Ag2Cu3InSn2 (Pm)

The starting structure is that of Ag3Sn (Pmmn), with 1/2 of the Ag replaced by Cu and 1/6 of the Ag replaced by In in one ordered arrangement.

How was it computed?
PBE: plane-wave DFT (VASP), gave the structure
MACE-MPA-0: machine-learned potential, relaxed for itself

Computing times, on virtual CPUs of a shared server
Method | k-points | One run
PBE (VASP) | 7×8×6 | 3 min on 4 CPUs
MACE-MPA-0 | n/a | under 1 s on 1 CPU
One run is the wall time to compute the 8-atom cell from scratch, at fixed geometry with those k-points, plus any analysis of its bands, orbitals and charges, which differs between methods.

The density of states is a broadened average over interpolated bands, and can be 20% or more from the value at the Fermi level itself.

Where are the atoms?
The crystal is monoclinic (Pm). Its primitive cell in extended XYZ format, in Å:
8
Lattice="0 -0.9874 5.0768 -4.3961 0 0 0 -6.7367 -0.0001" pbc="T T T"
Cu -2.198 -0.403 1.639
Cu -2.198 -6.399 4.544
Cu 0 -1.333 0.599
Ag 0 -5.352 1.072
Ag -2.198 -2.386 4.097
In 0 -4.338 3.796
Sn 0 -0.645 3.247
Sn -2.198 -3.304 1.313

What does the calculation predict?
Method | Formation energy (eV/atom) | Volume per atom (Å³) | Bulk modulus (GPa) | Density of states at E_F (states/eV per atom)
PBE | 0.069 | 18.79 | n/a | 0.31
MACE-MPA-0 | 0.073 | 18.77 | 60 | n/a

It has no band gap in PBE.

What is known of its stability?
At 0 K, MACE-MPA-0 finds no imaginary vibration in a supercell of 64 atoms. In PBE it is unstable against its elements.